Hexagonal W3Fe3Sn2 from first principles

This crystal was derived from Cr3Fe3Sn2 (P-6m2; itself made from Mn3Sn by substitution) by replacing Cr by W.

How was it computed?
We optimised the atoms and lattice with plane-wave PBE in GPAW, keeping the symmetry. We then ran r2SCAN (VASP) on the result. For comparison we relaxed it with the machine-learned potential MACE-MPA-0.

Computing times, on virtual CPUs of a shared server
Method | k-points | One run
PBE (GPAW) | 9×9×9 | 2.2 min on 8 CPUs
r2SCAN (VASP) | 9×9×9 | not given
MACE-MPA-0 | n/a | under 1 s on 1 CPU
One run is the wall time to compute the 8-atom cell from scratch, at fixed geometry with those k-points, plus any analysis of its bands, orbitals and charges, which differs between methods.

The density of states is a broadened average over interpolated bands, and can be 20% or more from the value at the Fermi level itself. The spins were started parallel, and another order may lie lower.

What does the calculation predict?
Property | PBE | MACE-MPA-0 | r2SCAN
Formation energy (eV/atom) | 0.281 | 0.304 | n/a
Spin moment per atom (μB) | 0.89 | n/a | 0.99
Volume per atom (Å³) | 16.03 | 15.55 | n/a
Bulk modulus (GPa) | n/a | 137 | n/a
Density of states at E_F (states/eV per atom) | 0.49 | n/a | 0.41

It has no band gap in PBE, and the states at the Fermi level are mainly Fe d and W d.

What is known of its stability?
At 0 K, MACE-MPA-0 finds no imaginary vibration in a supercell of 64 atoms. In PBE it is unstable against its elements.

Where are the atoms?
data_W3Fe3Sn2
_symmetry_space_group_name_H-M 'P-6m2'
_symmetry_Int_Tables_number 187
_cell_length_a 5.692
_cell_length_b 5.692
_cell_length_c 4.569
_cell_angle_alpha 90
_cell_angle_beta 90
_cell_angle_gamma 120
loop_
_atom_site_label
_atom_site_fract_x
_atom_site_fract_y
_atom_site_fract_z
W1 0.1557 0.3114 0
Fe1 0.2887 0.1444 0.5
Sn1 0.6667 0.3333 0
Sn2 0.3333 0.6667 0.5